Crystal record: Ca3ScNiO6 (R-3c)

The starting structure is that of Sr3InNiO6 (R-3c), with In replaced by Sc, and Sr replaced by Ca.

VASP relaxed the atoms and the lattice in PBE+U, with PBE PAW potentials (O, Ca_pv, Sc_sv, Ni_pv), a 520 eV cutoff, Gaussian smearing of 0.05 eV, U = 6.2 eV on Ni d and 4×4×4 k-points along the computed cell's own vectors. r2SCAN was run once at that geometry, with no U, from the same starting spins. The spins are collinear and spin–orbit coupling is left out, so no moment has an orbital part. An atom's moment is the part within a sphere round it, so the atoms' moments needn't add up to the cell's. In a test, such moments on V to Ni lay typically 0.2 to 0.4 μB from measured ordered moments. In a test, a search of spin orders like the one below ended with antiparallel spins for three in four known antiferromagnets, and with parallel ones for seven in eight ferromagnets.

Computing times, on virtual CPUs of a shared server
Method | k-points | Work | Runs | Total CPU time
PBE+U (VASP) | 4×4×4 | 1 cell of 22 atoms, relaxed | 8 | 5.7 h
r2SCAN (VASP) | 4×4×4 | 1 cell of 22 atoms, fixed geometry | 1 | 43 min
A total includes any relaxation, mostly from another method's geometry, and further runs for band edges, spin states, other properties or references, whose cells and meshes can differ.

A machine-learned potential finds that the relaxed structure, once disturbed, distorts and gains about 6 meV per atom or more. In a metal, r2SCAN tends to overstate moments. The PBE+U formation energy is against the pure elements, each relaxed by the same method but with no U on Ni. It includes the fitted corrections of Wang et al. (2021) that the Materials Project uses: −0.687 eV for each O and −2.541 eV for each Ni. In a test on known compounds, such values lay typically 0.05 eV per atom from measured enthalpies, and over 0.18 in one case of ten. It doesn't show whether the crystal is stable against other compounds.

Net spin moment of the 22-atom cell: PBE+U gives 2.00 μB, r2SCAN gives 2.00 μB
Formation energy: PBE+U gives −2.928 eV/atom
Volume: PBE+U gives 12.08 Å³ per atom

In PBE+U the state given has parallel spins, and no gap or one of under 0.1 eV. Its spins started with sizes of 3 μB on Ni. The crystal was first relaxed from a start with parallel spins, and one other pattern of signs was then tried at that geometry. The first state is the one given. The other had antiparallel spins that cancel, and lay 21 meV per atom of Ni above it. An order that wasn't tried may lie lower. The relaxation kept the symmetry of the atoms and their starting spins. Any distortions of under 0.02 Å were then averaged out.

The crystal is trigonal (R-3c). Its 22-atom cell in JSON:
{"lattice_angstrom": [[4.6372, 2.6773, 3.5667], [-4.6372, 2.6773, 3.5667], [0.0, -5.3546, 3.5667]], "species": ["O", "O", "O", "O", "O", "O", "O", "O", "O", "O", "O", "O", "Ca", "Ca", "Ca", "Ca", "Ca", "Ca", "Sc", "Sc", "Ni", "Ni"], "fractional": [[0.0405, 0.7027, 0.9106], [0.7027, 0.9106, 0.0405], [0.9106, 0.0405, 0.7027], [0.5405, 0.4106, 0.2027], [0.4106, 0.2027, 0.5405], [0.2027, 0.5405, 0.4106], [0.9595, 0.2973, 0.0894], [0.2973, 0.0894, 0.9595], [0.0894, 0.9595, 0.2973], [0.4595, 0.5894, 0.7973], [0.5894, 0.7973, 0.4595], [0.7973, 0.4595, 0.5894], [0.1197, 0.3803, 0.75], [0.3803, 0.75, 0.1197], [0.75, 0.1197, 0.3803], [0.6197, 0.25, 0.8803], [0.25, 0.8803, 0.6197], [0.8803, 0.6197, 0.25], [0.75, 0.75, 0.75], [0.25, 0.25, 0.25], [0.0, 0.0, 0.0], [0.5, 0.5, 0.5]]}

Spin moments in μB, in the same order of atoms:
PBE+U: −0.06 −0.06 −0.06 −0.06 −0.06 −0.06 −0.06 −0.06 −0.06 −0.06 −0.06 −0.06 0.01 0.01 0.01 0.01 0.01 0.01 0.01 0.01 1.41 1.41
r2SCAN: 0.00 0.00 0.00 0.00 0.00 0.00 0.00 0.00 0.00 0.00 0.00 0.00 0.01 0.01 0.01 0.01 0.01 0.01 0.00 0.00 0.97 0.97